Relaxed structures: Pd7Cd

A uniaxial stress strained Pd7Cd along [110]. Positive strain is tensile. The atoms and the rest of the lattice relaxed, so that the only stress is the imposed one.

Pd7Cd (Fm-3m), relaxed in MS-B86bl (VASP):
{"group": "Fm-3m", "cell": {"a": 7.869}, "sites": [["Cd", "4b", 0, 0, 0.5], ["Pd", "4a", 0, 0, 0], ["Pd", "24d", 0, 0.25, 0.25]]}

Pd7Cd (Fm-3m), -2.4% uniaxial strain along [110], relaxed in r2SCAN (our DFT code):
{"group": "Immm", "cell": {"a": 5.446, "b": 5.576, "c": 8.034}, "sites": [["Cd", "2c", 0, 0, 0.5], ["Pd", "2a", 0, 0, 0], ["Pd", "2b", 0, 0.5, 0.5], ["Pd", "2d", 0, 0.5, 0], ["Pd", "8k", 0.25, 0.25, 0.25]]}

Pd7Cd (Fm-3m), -2.4% uniaxial strain along [110], relaxed in PBEsol (our DFT code):
{"group": "Immm", "cell": {"a": 5.4, "b": 5.533, "c": 7.958}, "sites": [["Cd", "2c", 0, 0, 0.5], ["Pd", "2a", 0, 0, 0], ["Pd", "2b", 0, 0.5, 0.5], ["Pd", "2d", 0, 0.5, 0], ["Pd", "8k", 0.25, 0.25, 0.25]]}

Pd7Cd (Fm-3m), -2.4% uniaxial strain along [110], relaxed in r2SCAN+D3(BJ) (our DFT code):
{"group": "Immm", "cell": {"a": 5.412, "b": 5.54, "c": 7.986}, "sites": [["Cd", "2c", 0, 0, 0.5], ["Pd", "2a", 0, 0, 0], ["Pd", "2b", 0, 0.5, 0.5], ["Pd", "2d", 0, 0.5, 0], ["Pd", "8k", 0.25, 0.25, 0.25]]}

Pd7Cd (Fm-3m), -1.2% uniaxial strain along [110], relaxed in r2SCAN (our DFT code):
{"group": "Immm", "cell": {"a": 5.513, "b": 5.578, "c": 7.963}, "sites": [["Cd", "2c", 0, 0, 0.5], ["Pd", "2a", 0, 0, 0], ["Pd", "2b", 0, 0.5, 0.5], ["Pd", "2d", 0, 0.5, 0], ["Pd", "8k", 0.25, 0.25, 0.25]]}

Pd7Cd (Fm-3m), -1.2% uniaxial strain along [110], relaxed in PBEsol (our DFT code):
{"group": "Immm", "cell": {"a": 5.466, "b": 5.532, "c": 7.892}, "sites": [["Cd", "2c", 0, 0, 0.5], ["Pd", "2a", 0, 0, 0], ["Pd", "2b", 0, 0.5, 0.5], ["Pd", "2d", 0, 0.5, 0], ["Pd", "8k", 0.25, 0.25, 0.25]]}

Pd7Cd (Fm-3m), -1.2% uniaxial strain along [110], relaxed in r2SCAN+D3(BJ) (our DFT code):
{"group": "Immm", "cell": {"a": 5.479, "b": 5.542, "c": 7.915}, "sites": [["Cd", "2c", 0, 0, 0.5], ["Pd", "2a", 0, 0, 0], ["Pd", "2b", 0, 0.5, 0.5], ["Pd", "2d", 0, 0.5, 0], ["Pd", "8k", 0.25, 0.25, 0.25]]}

Pd7Cd (Fm-3m), -1.2% uniaxial strain along [110], relaxed in HISS (our DFT code):
{"group": "Immm", "cell": {"a": 5.515, "b": 5.552, "c": 8.028}, "sites": [["Cd", "2c", 0, 0, 0.5], ["Pd", "2a", 0, 0, 0], ["Pd", "2b", 0, 0.5, 0.5], ["Pd", "2d", 0, 0.5, 0], ["Pd", "8k", 0.25, 0.25, 0.25]]}

Pd7Cd (Fm-3m), +1.2% uniaxial strain along [110], relaxed in r2SCAN (our DFT code):
{"group": "Immm", "cell": {"a": 5.582, "b": 5.647, "c": 7.818}, "sites": [["Cd", "2c", 0, 0, 0.5], ["Pd", "2a", 0, 0, 0], ["Pd", "2b", 0, 0.5, 0.5], ["Pd", "2d", 0, 0.5, 0], ["Pd", "8k", 0.25, 0.25, 0.25]]}

Pd7Cd (Fm-3m), +1.2% uniaxial strain along [110], relaxed in PBEsol (our DFT code):
{"group": "Immm", "cell": {"a": 5.533, "b": 5.599, "c": 7.754}, "sites": [["Cd", "2c", 0, 0, 0.5], ["Pd", "2a", 0, 0, 0], ["Pd", "2b", 0, 0.5, 0.5], ["Pd", "2d", 0, 0.5, 0], ["Pd", "8k", 0.25, 0.25, 0.25]]}

Pd7Cd (Fm-3m), +1.2% uniaxial strain along [110], relaxed in r2SCAN+D3(BJ) (our DFT code):
{"group": "Immm", "cell": {"a": 5.549, "b": 5.612, "c": 7.768}, "sites": [["Cd", "2c", 0, 0, 0.5], ["Pd", "2a", 0, 0, 0], ["Pd", "2b", 0, 0.5, 0.5], ["Pd", "2d", 0, 0.5, 0], ["Pd", "8k", 0.25, 0.25, 0.25]]}

Pd7Cd (Fm-3m), +1.2% uniaxial strain along [110], relaxed in HISS (our DFT code):
{"group": "Immm", "cell": {"a": 5.649, "b": 5.681, "c": 7.662}, "sites": [["Cd", "2c", 0, 0, 0.5], ["Pd", "2a", 0, 0, 0], ["Pd", "2b", 0, 0.5, 0.5], ["Pd", "2d", 0, 0.5, 0], ["Pd", "8k", 0.25, 0.25, 0.25]]}

Pd7Cd (Fm-3m), +2.4% uniaxial strain along [110], relaxed in r2SCAN (our DFT code):
{"group": "Immm", "cell": {"a": 5.586, "b": 5.714, "c": 7.74}, "sites": [["Cd", "2c", 0, 0, 0.5], ["Pd", "2a", 0, 0, 0], ["Pd", "2b", 0, 0.5, 0.5], ["Pd", "2d", 0, 0.5, 0], ["Pd", "8k", 0.25, 0.25, 0.25]]}

Pd7Cd (Fm-3m), +2.4% uniaxial strain along [110], relaxed in PBEsol (our DFT code):
{"group": "Immm", "cell": {"a": 5.535, "b": 5.665, "c": 7.681}, "sites": [["Cd", "2c", 0, 0, 0.5], ["Pd", "2a", 0, 0, 0], ["Pd", "2b", 0, 0.5, 0.5], ["Pd", "2d", 0, 0.5, 0], ["Pd", "8k", 0.25, 0.25, 0.25]]}

Pd7Cd (Fm-3m), +2.4% uniaxial strain along [110], relaxed in MS-B86bl (VASP):
{"group": "Immm", "cell": {"a": 5.57, "b": 5.698, "c": 7.718}, "sites": [["Cd", "2c", 0, 0, 0.5], ["Pd", "2a", 0, 0, 0], ["Pd", "2b", 0, 0.5, 0.5], ["Pd", "2d", 0, 0.5, 0], ["Pd", "8k", 0.25, 0.25, 0.25]]}

Pd7Cd (Fm-3m), +2.4% uniaxial strain along [110], relaxed in r2SCAN+D3(BJ) (our DFT code):
{"group": "Immm", "cell": {"a": 5.554, "b": 5.678, "c": 7.69}, "sites": [["Cd", "2c", 0, 0, 0.5], ["Pd", "2a", 0, 0, 0], ["Pd", "2b", 0, 0.5, 0.5], ["Pd", "2d", 0, 0.5, 0], ["Pd", "8k", 0.25, 0.25, 0.25]]}

Pd7Cd (Fm-3m), +2.4% uniaxial strain along [110], other dimensions held, relaxed in r2SCAN (our DFT code):
{"group": "Immm", "cell": {"a": 5.58, "b": 5.714, "c": 7.891}, "sites": [["Cd", "2c", 0, 0, 0.5], ["Pd", "2a", 0, 0, 0], ["Pd", "2b", 0, 0.5, 0.5], ["Pd", "2d", 0, 0.5, 0], ["Pd", "8k", 0.25, 0.25, 0.25]]}

Pd7Cd (Fm-3m), +2.4% uniaxial strain along [110], other dimensions held, relaxed in PBEsol (our DFT code):
{"group": "Immm", "cell": {"a": 5.533, "b": 5.665, "c": 7.824}, "sites": [["Cd", "2c", 0, 0, 0.5], ["Pd", "2a", 0, 0, 0], ["Pd", "2b", 0, 0.5, 0.5], ["Pd", "2d", 0, 0.5, 0], ["Pd", "8k", 0.25, 0.25, 0.25]]}

Pd7Cd (Fm-3m), +2.4% uniaxial strain along [110], other dimensions held, relaxed in r2SCAN+D3(BJ) (our DFT code):
{"group": "Immm", "cell": {"a": 5.545, "b": 5.678, "c": 7.842}, "sites": [["Cd", "2c", 0, 0, 0.5], ["Pd", "2a", 0, 0, 0], ["Pd", "2b", 0, 0.5, 0.5], ["Pd", "2d", 0, 0.5, 0], ["Pd", "8k", 0.25, 0.25, 0.25]]}

Pd7Cd (Fm-3m), +2.4% uniaxial strain along [110], other dimensions held, relaxed in HISS (our DFT code):
{"group": "Immm", "cell": {"a": 5.582, "b": 5.716, "c": 7.894}, "sites": [["Cd", "2c", 0, 0, 0.5], ["Pd", "2a", 0, 0, 0], ["Pd", "2b", 0, 0.5, 0.5], ["Pd", "2d", 0, 0.5, 0], ["Pd", "8k", 0.25, 0.25, 0.25]]}
